Crystal record: Li2TaNbO6 (C2/m)

This crystal was modelled from Li2TaNbO6 (C2; itself made from LiNbO3 by substitution) by rearranging the Nb and Ta atoms into a pattern of space group C2/m.

How was it computed?
Structure relaxed by PBE in the program VASP. Also run on that structure: the hybrid HSE06@PBE (GPAW). Relaxed separately: the machine-learned potential MACE-MPA-0.

Computing times, on virtual CPUs of a shared server
Method | k-points | One run
PBE (VASP) | 5×5×2 | not given
r2SCAN (VASP) | 5×5×2 | not given
HSE06@PBE (GPAW) | 3×3×1 | 2.5 min on 4 CPUs
MACE-MPA-0 | n/a | under 1 s on 1 CPU
One run is the wall time to compute the 20-atom cell from scratch, at fixed geometry with those k-points, plus any analysis of its bands, orbitals and charges, which differs between methods.

A machine-learned potential finds that this structure, once disturbed, distorts and gains at least 12 meV per atom. The HSE06@PBE k-mesh misses a band edge, which was reached by a step of 0.14 eV along the PBE bands. In PBE, the valence edge lies off the points of symmetry and was only roughly located, which at times puts the hole mass 10% or more off.

What does the calculation predict?
Band gap (eV): PBE gives 3.70, HSE06@PBE gives 5.71
Formation energy (eV/atom): PBE gives −2.629, MACE-MPA-0 gives −2.707
Volume per atom (Å³): PBE gives 12.55, MACE-MPA-0 gives 12.60
Harmonic-mean hole mass (m_e): PBE gives 1.63

In PBE the gap is indirect; the valence edge is mainly O p; the conduction edge is mainly Nb d.

What has been measured?
A sample of this composition has been made, with a cell that fits R3c (Buryy et al., 2021).

What is known of its stability?
At 0 K, MACE-MPA-0 finds it unstable, with imaginary vibration at the zone centre (down to 35i cm⁻¹).

Where are the atoms?
{"space_group": "C2/m (No. 12)", "abc_angstrom": [5.099, 9.726, 10.292], "angles": [90, 100.4, 90], "sites": [["Li", "8j", 0.0035, 0.3293, 0.2498], ["O", "4i", 0.1878, 0, 0.6009], ["O", "4i", 0.191, 0, 0.0985], ["O", "8j", 0.251, 0.2081, 0.3832], ["O", "8j", 0.2574, 0.29, 0.1173], ["Nb", "4g", 0, 0.1557, 0], ["Ta", "4h", 0, 0.1567, 0.5]]}